Computed properties of CuZnSe2 (Pmc21)

This crystal was built from CuZnS2 (Pmc21; itself made from ZnS by substitution) by replacing S by Se.

Structure relaxed by PBE in the program GPAW. Relaxed separately: the machine-learned potential SevenNet-l3i5.

Computing times, on virtual CPUs of a shared server
Method | k-points | One run
PBE (GPAW) | 10×6×6 | 3.8 min on 8 CPUs
rSCAN (VASP) | 10×6×6 | not given
SevenNet-l3i5 | n/a | under 1 s on 1 CPU
One run is the wall time to compute the 8-atom cell from scratch, at fixed geometry with those k-points, plus any analysis of its bands, orbitals and charges, which differs between methods.

The density of states is a broadened average over interpolated bands, and can be 20% or more from the value at the Fermi level itself.

The crystal is orthorhombic (Pmc21). Its primitive cell in POSCAR format:
CuZnSe2
1.0
3.9181 0 0
0 6.8523 0
0 0 6.6223
Se Cu Zn
4 2 2
Direct
0 0.3279 0.6239
0.5 0.1592 0.1335
0.5 0.8408 0.6335
0 0.6721 0.1239
0.5 0.1663 0.4953
0.5 0.8337 0.9953
0 0.3324 0.9973
0 0.6676 0.4973

Method | Formation energy (eV/atom) | Volume per atom (Å³) | Bulk modulus (GPa) | Density of states at E_F (states/eV per atom)
PBE | −0.371 | 22.22 | n/a | 0.64
SevenNet-l3i5 | −0.369 | 22.13 | 64 | n/a

It has no band gap in PBE, and the states at the Fermi level are mainly Cu d and Se p.

At 0 K, SevenNet-l3i5 finds no imaginary vibration in a supercell of 64 atoms.